Relaxed structures: Se

The amount of Te in Se was varied, by putting it in place of one Se atom in cells of 54, 27 and 18 atoms. In each cell the atoms and the lattice relaxed.

Te substituting for Se in Se (P3221), 1.85% Te, relaxed in PBE+D3(BJ) (GPAW):
54
Lattice="6.0878 -0.0057 -10.5552 -6.0878 -0.0057 -10.5552 0 10.2814 7.0421" pbc="T T T"
Se -1.035 0.863 -17.604
Se -0.513 4.267 -14.948
Se -3.059 0.844 -14.061
Se 1.005 0.854 -14.079
Se 1.001 5.969 -14.07
Se -0.504 2.561 -13.205
Se -0.506 7.665 -13.178
Se -2.512 4.296 -11.426
Se 1.52 4.275 -11.423
Se 1.522 9.411 -11.437
Te -4.944 0.851 -10.555
Se -0.967 0.851 -10.555
Se 3.039 0.851 -10.555
Se -1.006 6.002 -10.533
Se 3.026 5.991 -10.548
Se -2.471 2.588 -9.673
Se 1.522 2.56 -9.681
Se 5.534 2.642 -9.667
Se -2.526 7.712 -9.672
Se 1.52 7.691 -9.661
Se -4.563 4.29 -7.911
Se -0.493 4.276 -7.891
Se 3.498 4.285 -7.885
Se -0.503 9.426 -7.917
Se 3.531 9.415 -7.918
Se 1.005 0.848 -7.031
Se -3.059 0.857 -7.048
Se -3.043 5.991 -7.034
Se 1.022 5.991 -7.034
Se 5.017 5.991 -7.034
Se -4.565 2.57 -6.176
Se -0.503 2.557 -6.151
Se -4.563 7.693 -6.157
Se -0.493 7.707 -6.177
Se 3.498 7.698 -6.183
Se 3.531 2.568 -6.15
Se -2.526 4.271 -4.395
Se 1.52 4.292 -4.407
Se 5.534 9.341 -4.401
Se -2.471 9.395 -4.395
Se 1.522 9.423 -4.386
Se -1.035 0.838 -3.506
Se -1.006 5.981 -3.534
Se 3.026 5.992 -3.519
Se -2.531 2.565 -2.644
Se 1.522 2.572 -2.63
Se -2.512 7.687 -2.642
Se 1.52 7.708 -2.644
Se -0.506 4.318 -0.889
Se -0.504 9.422 -0.863
Se 3.557 9.423 -0.868
Se 1.001 6.014 0.002
Se -0.513 7.716 0.881
Se 1.523 9.418 2.664

Te substituting for Se in Se (P3221), 1.85% Te, relaxed in LDA (SIESTA):
54
Lattice="5.8328 -0.0049 -10.1183 -5.8328 -0.0049 -10.1183 0 10.5033 6.7497" pbc="T T T"
Se -0.901 0.879 -16.865
Se 1.412 2.619 -15.95
Se -0.535 4.365 -14.407
Se -2.829 0.86 -13.5
Se 1.056 0.871 -13.495
Se 1.054 6.109 -13.488
Se -0.528 2.619 -12.577
Se 3.362 2.618 -12.573
Se -0.534 7.847 -12.556
Se -2.462 4.383 -11.04
Se 1.411 4.371 -11.033
Se 1.417 9.616 -11.013
Te -4.685 0.87 -10.118
Se -0.828 0.87 -10.118
Se 2.999 0.87 -10.118
Se -0.881 6.127 -10.103
Se 2.994 6.118 -10.115
Se 1.412 2.618 -9.2
Se -2.404 2.653 -9.185
Se 5.246 2.689 -9.18
Se 1.409 7.842 -9.177
Se -2.471 7.876 -9.195
Se -4.422 4.381 -7.658
Se -0.527 9.626 -7.668
Se 3.341 9.612 -7.669
Se -0.516 4.378 -7.646
Se 3.316 4.389 -7.637
Se -2.829 0.88 -6.735
Se 1.056 0.869 -6.741
Se -2.83 6.122 -6.743
Se 1.075 6.122 -6.743
Se 4.922 6.122 -6.743
Se -0.527 2.618 -5.818
Se 3.341 2.632 -5.817
Se -4.422 7.862 -5.828
Se -0.516 7.866 -5.84
Se 3.316 7.855 -5.849
Se -2.471 4.368 -4.291
Se 1.409 4.401 -4.309
Se -2.404 9.591 -4.301
Se 1.412 9.625 -4.286
Se 5.246 9.554 -4.306
Se -0.901 0.862 -3.37
Se -0.881 6.116 -3.383
Se 2.994 6.125 -3.371
Se 1.417 2.627 -2.473
Se 1.411 7.873 -2.453
Se -2.462 7.861 -2.446
Se -0.534 4.396 -0.93
Se -0.528 9.624 -0.909
Se 3.362 9.626 -0.913
Se 1.054 6.134 0.001
Se -0.535 7.879 0.921
Se 1.412 9.625 2.464

Te substituting for Se in Se (P3221), 3.7% Te, relaxed in PBE+D3(BJ) (GPAW):
27
Lattice="0 5.1654 7.0497 -6.0915 -5.1553 3.5179 6.0915 -5.1553 3.5179" pbc="T T T"
Se 1.52 -0.853 2.639
Te -4.955 -4.296 3.519
Se -0.957 -4.296 3.519
Se 3.03 -4.296 3.519
Se -1.053 0.886 3.509
Se -2.465 -2.555 4.393
Se 1.522 -2.587 4.401
Se -0.511 -5.989 6.158
Se 3.566 -6.006 6.151
Se -0.49 -0.848 6.179
Se 3.494 -0.844 6.19
Se -3.065 -4.286 7.032
Se 1.006 -4.296 7.038
Se 1.006 0.871 7.049
Se -3.065 0.86 7.055
Se -0.558 -7.66 7.932
Se -4.569 -2.575 7.911
Se -0.49 -2.578 7.908
Se 3.494 -2.582 7.897
Se -0.511 2.564 7.929
Se 1.522 -6.006 9.694
Se -2.465 -0.871 9.694
Se 5.533 -0.921 9.673
Se 1.522 -0.838 9.686
Se -1.053 -4.311 10.578
Se 1.52 -2.572 11.448
Se -2.525 -2.575 11.454

Te substituting for Se in Se (P3221), 3.7% Te, relaxed in LDA (SIESTA):
27
Lattice="0 5.2652 6.7711 -5.8514 -5.2583 3.3814 5.8514 -5.2583 3.3814" pbc="T T T"
Se 1.421 -0.876 2.49
Te -4.71 -4.382 3.382
Se -0.823 -4.382 3.382
Se 3.005 -4.382 3.382
Se -0.917 0.893 3.382
Se 1.419 -2.651 4.322
Se -2.406 -2.601 4.315
Se -0.539 -6.125 5.849
Se 3.38 -6.13 5.844
Se -0.511 -0.858 5.86
Se 3.31 -0.855 5.875
Se -2.844 -4.369 6.775
Se 1.056 -4.401 6.77
Se -2.844 0.871 6.76
Se 1.056 0.903 6.765
Se -0.595 -7.826 7.709
Se -4.435 -2.625 7.681
Se -0.511 -2.64 7.675
Se 3.31 -2.643 7.66
Se -0.539 2.627 7.686
Se 1.416 -6.131 9.235
Se -2.406 -0.897 9.22
Se 5.256 -0.931 9.208
Se 1.419 -0.847 9.213
Se -0.917 -4.391 10.153
Se 1.421 -2.622 11.045
Se -2.472 -2.626 11.072

Te substituting for Se in Se (P3221), 5.56% Te, relaxed in PBE+D3(BJ) (GPAW):
18
Lattice="6.0928 0.006 3.5264 0 0.0121 7.0528 0 -10.3539 -0.0166" pbc="T T T"
Se 1.517 -6.013 2.629
Se 1.521 -0.862 2.655
Se 3.023 -9.485 3.511
Se 3.02 -4.308 3.519
Se 1.521 -7.754 4.384
Se 5.541 -7.69 4.406
Se 1.517 -2.603 4.409
Se 5.589 -2.608 4.398
Se 3.531 -6.011 6.189
Se 3.601 -0.874 6.161
Te 1.136 -9.479 7.038
Se 5.096 -9.479 7.038
Se 1.002 -4.302 7.046
Se 5.047 -4.302 7.046
Se 3.601 -7.73 7.931
Se 3.531 -2.593 7.903
Se 5.589 -5.996 9.693
Se 5.541 -0.914 9.686

Te substituting for Se in Se (P3221), 5.56% Te, relaxed in LDA (Quantum ESPRESSO):
18
Lattice="5.933 0.0054 3.4372 0 0.0108 6.8744 0 -10.3413 -0.0144" pbc="T T T"
Se 1.457 -6.003 2.539
Se 1.468 -0.861 2.569
Se 2.976 -9.474 3.424
Se 2.963 -4.303 3.431
Se 1.468 -7.746 4.293
Se 5.376 -7.675 4.323
Se 1.457 -2.604 4.324
Se 5.428 -2.606 4.307
Se 3.423 -6 6.009
Se 3.5 -0.881 5.982
Te 1.139 -9.469 6.861
Se 4.995 -9.469 6.861
Se 1.008 -4.298 6.868
Se 4.945 -4.298 6.868
Se 3.423 -2.596 7.728
Se 3.5 -7.715 7.755
Se 5.428 -5.991 9.43
Se 5.376 -0.921 9.413

Te substituting for Se in Se (P3221), 5.56% Te, relaxed in r2SCAN+rVV10 (VASP) (doubtful: it relaxed to a cell whose proportions differ from the given one's by over 8%):
18
Lattice="6.4607 0.0039 3.7437 0 0.0077 7.4874 0 -10.1734 -0.0116" pbc="T T T"
Se 1.665 -5.909 2.865
Se 1.651 -0.859 2.908
Se 3.107 -9.322 3.733
Se 3.133 -4.235 3.739
Se 1.651 -7.611 4.57
Se 5.919 -7.548 4.596
Se 1.665 -2.561 4.613
Se 5.964 -2.571 4.608
Se 3.86 -0.85 6.614
Se 3.791 -5.923 6.655
Te 1.124 -9.318 7.477
Se 5.314 -9.318 7.477
Se 0.966 -4.231 7.483
Se 5.262 -4.231 7.483
Se 3.791 -2.54 8.31
Se 3.86 -7.612 8.352
Se 5.964 -5.892 10.357
Se 5.919 -0.914 10.369
